Computed properties of NaCuNiSe2 (Cm)

NaCuNiSe2 was derived from NaCuMnSe2 (P3m1) by replacing Mn by Ni.

How was it computed?
Structure relaxed by r2SCAN in the program VASP. Also run on that structure: SOGGA11 (VASP). Relaxed separately: PBEsol (VASP) and the machine-learned potential SevenNet-0.

Computing times, on virtual CPUs of a shared Intel Xeon server
Method | k-points | One run
r2SCAN (VASP) | 9×6×9 | not given
PBEsol (VASP) | 9×6×9 | not given
SOGGA11 (VASP) | 9×6×9 | not given
HSE06 (VASP) | 5×3×5 | not given
SevenNet-0 | n/a | under 1 s on 1 CPU
PBEsol+DMFT (w2dynamics) | 10×10×4 | 11 min on 8 CPUs
One run is the wall time to compute the 10-atom cell from scratch, at fixed geometry with those k-points, plus any analysis of its bands, orbitals and charges, which differs between methods. DMFT's k-points and times are for primitive cells, which can have fewer atoms, and one run covers its bands and all the iterations of its loop.

To within 0.02 Å, the relaxed crystal has the higher symmetry P3m1. In a test of crystals so near a higher symmetry, about one in twenty had stopped over 1 meV per atom short of its minimum. The properties listed below are for a state with no moment on Ni. SOGGA11 is a GGA of the Minnesota family, which keeps the gradient expansion to second order and was otherwise fitted to molecules. The density of states is a broadened average over interpolated bands, and can be 20% or more from the value at the Fermi level itself.

Where are the atoms?
The crystal is monoclinic (Cm). Its 10-atom cell in extended XYZ format, in Å:
10
Lattice="0 -3.8556 0 -6.6829 0 0.0085 -3.3538 1.9278 -7.2121" pbc="T T T"
Na -3.359 -1.928 -7.146
Na -6.7 0 -7.141
Ni -7.803 -1.928 -4.277
Ni -4.462 0 -4.281
Cu -2.231 0 -2.754
Cu -5.572 -1.928 -2.749
Se -8.917 0 -5.152
Se -1.116 -1.928 -1.855
Se -5.576 -1.928 -5.156
Se -4.458 0 -1.851

What does the calculation predict?
Method | Formation energy (eV/atom) | Volume per atom (Å³) | Bulk modulus (GPa) | Density of states within 0.4 eV of E_F (states/eV per atom)
r2SCAN | −0.536 | 18.59 | n/a | 0.75
PBEsol | −0.435 | 18.33 | n/a | 0.75
SevenNet-0 | −0.474 | 19.32 | 46 | n/a
SOGGA11 | n/a | n/a | n/a | 0.82

It has no band gap in r2SCAN, and the states at the Fermi level are mainly Ni d and Se p. Dynamical mean-field theory (PBEsol+DMFT in w2dynamics; U = 8.5 eV and J = 0.93 eV on Ni d; a static U of 3 eV on Se p) describes the paramagnet at 600 K. Such results depend on U and J, and some true Mott insulators stay metals. The paramagnet is a Fermi liquid. It has a mass enhancement of 1.6 and no large unscreened d moment.

What is known of its stability?
At 0 K, SevenNet-0 finds no imaginary vibration in a supercell of 40 atoms.